Relaxed structures: AlN

Biaxial strain was applied to AlN in the (11-20) plane. Positive strain is tensile. The atoms and the rest of the lattice relaxed, so that the only stress is the imposed one.

AlN (P63mc), -1.5% biaxial strain in the (11-20) plane, relaxed in PBE (VASP):
{"group": "Cmc2_1", "cell": {"a": 3.16, "b": 5.338, "c": 4.941}, "sites": [["Al", "4a", 0, 0.3326, 0.002], ["N", "4a", 0, 0.3308, 0.618]]}

AlN (P63mc), -1.5% biaxial strain in the (11-20) plane, relaxed in rSCAN (VASP):
{"group": "Cmc2_1", "cell": {"a": 3.132, "b": 5.291, "c": 4.894}, "sites": [["Al", "4a", 0, 0.3325, 0.0022], ["N", "4a", 0, 0.3308, 0.6178]]}

AlN (P63mc), -1.5% biaxial strain in the (11-20) plane, relaxed in PBE+D3(BJ) (SIESTA):
{"group": "Cmc2_1", "cell": {"a": 3.145, "b": 5.309, "c": 4.92}, "sites": [["Al", "4a", 0, 0.3325, 0.002], ["N", "4a", 0, 0.3306, 0.618]]}

AlN (P63mc), -3% biaxial strain in the (11-20) plane, relaxed in PBE (VASP):
{"group": "Cmc2_1", "cell": {"a": 3.197, "b": 5.256, "c": 4.866}, "sites": [["Al", "4a", 0, 0.3317, 0.0037], ["N", "4a", 0, 0.3277, 0.6163]]}

AlN (P63mc), -3% biaxial strain in the (11-20) plane, relaxed in rSCAN (VASP):
{"group": "Cmc2_1", "cell": {"a": 3.169, "b": 5.211, "c": 4.819}, "sites": [["Al", "4a", 0, 0.3315, 0.0038], ["N", "4a", 0, 0.3278, 0.6162]]}

AlN (P63mc), -3% biaxial strain in the (11-20) plane, relaxed in PBE+D3(BJ) (SIESTA):
{"group": "Cmc2_1", "cell": {"a": 3.184, "b": 5.228, "c": 4.846}, "sites": [["Al", "4a", 0, 0.3314, 0.0038], ["N", "4a", 0, 0.3272, 0.6162]]}

AlN (P63mc), -4.5% biaxial strain in the (11-20) plane, relaxed in PBE (VASP):
{"group": "Cmc2_1", "cell": {"a": 3.241, "b": 5.175, "c": 4.791}, "sites": [["Al", "4a", 0, 0.3305, 0.0057], ["N", "4a", 0, 0.3239, 0.6143]]}

AlN (P63mc), -4.5% biaxial strain in the (11-20) plane, relaxed in rSCAN (VASP):
{"group": "Cmc2_1", "cell": {"a": 3.212, "b": 5.13, "c": 4.745}, "sites": [["Al", "4a", 0, 0.3303, 0.0059], ["N", "4a", 0, 0.3241, 0.6141]]}

AlN (P63mc), -4.5% biaxial strain in the (11-20) plane, relaxed in PBE+D3(BJ) (SIESTA):
{"group": "Cmc2_1", "cell": {"a": 3.231, "b": 5.147, "c": 4.771}, "sites": [["Al", "4a", 0, 0.3302, 0.006], ["N", "4a", 0, 0.3232, 0.614]]}

AlN (P63mc), -4.5% biaxial strain in the (11-20) plane, other dimensions held, relaxed in PBE (VASP):
{"group": "Cmc2_1", "cell": {"a": 3.129, "b": 5.175, "c": 4.791}, "sites": [["Al", "4a", 0, 0.3317, 0.0038], ["N", "4a", 0, 0.328, 0.6162]]}

AlN (P63mc), -4.5% biaxial strain in the (11-20) plane, other dimensions held, relaxed in rSCAN (VASP):
{"group": "Cmc2_1", "cell": {"a": 3.101, "b": 5.13, "c": 4.745}, "sites": [["Al", "4a", 0, 0.3316, 0.0039], ["N", "4a", 0, 0.3281, 0.6161]]}

AlN (P63mc), -4.5% biaxial strain in the (11-20) plane, other dimensions held, relaxed in PBE+D3(BJ) (SIESTA):
{"group": "Cmc2_1", "cell": {"a": 3.112, "b": 5.147, "c": 4.771}, "sites": [["Al", "4a", 0, 0.3316, 0.0037], ["N", "4a", 0, 0.3277, 0.6163]]}
